Computed properties of Ge5SiC4 (Imm2)

The starting structure is that of C (Fd-3m), with 1/2 of the C replaced by Ge and 1/10 of the C replaced by Si in one ordered arrangement.

Structure relaxed by r2SCAN in the program VASP.

Computing times, on virtual CPUs of a shared Intel Xeon server
Method | k-points | One run
r2SCAN (VASP) | 10×10×10 | 3.7 min on 12 CPUs
r2SCAN+rVV10 (VASP) | 10×10×10 | 6.6 min on 4 CPUs
One run is the wall time to compute the 10-atom cell from scratch, at fixed geometry with those k-points, plus any analysis of its bands, orbitals and charges, which differs between methods.

A machine-learned potential finds that this structure, once disturbed, distorts and gains at least 59 meV per atom. The formation energy's elemental references include diamond-cubic C. The density of states is a broadened average over interpolated bands, and can be 20% or more from the value at the Fermi level itself.

The crystal is orthorhombic (Imm2). Its primitive cell in fractional coordinates:
a, b, c = 3.585, 3.042, 12.925 Å; α, β, γ = 96.76°, 82.03°, 90°
C 0.3866 0.6134 0.2269
C 0.353 0.147 0.294
C 0.8236 0.1764 0.3528
C 0.5406 0.9594 0.9189
Si 0.5828 0.4172 0.8344
Ge 0.0021 0.9979 0.9958
Ge 0.925 0.575 0.15
Ge 0.7776 0.7224 0.4447
Ge 0.2175 0.7825 0.5651
Ge 0.1413 0.3587 0.7175

In r2SCAN it is unstable against its elements.

Property | r2SCAN
Formation energy (eV/atom) | 0.905
Volume per atom (Å³) | 13.86
Density of states at E_F (states/eV per atom) | 0.22

It has no band gap in r2SCAN. The machine-learned potential SevenNet-l3i5 has no result, as it relaxes the crystal to another structure.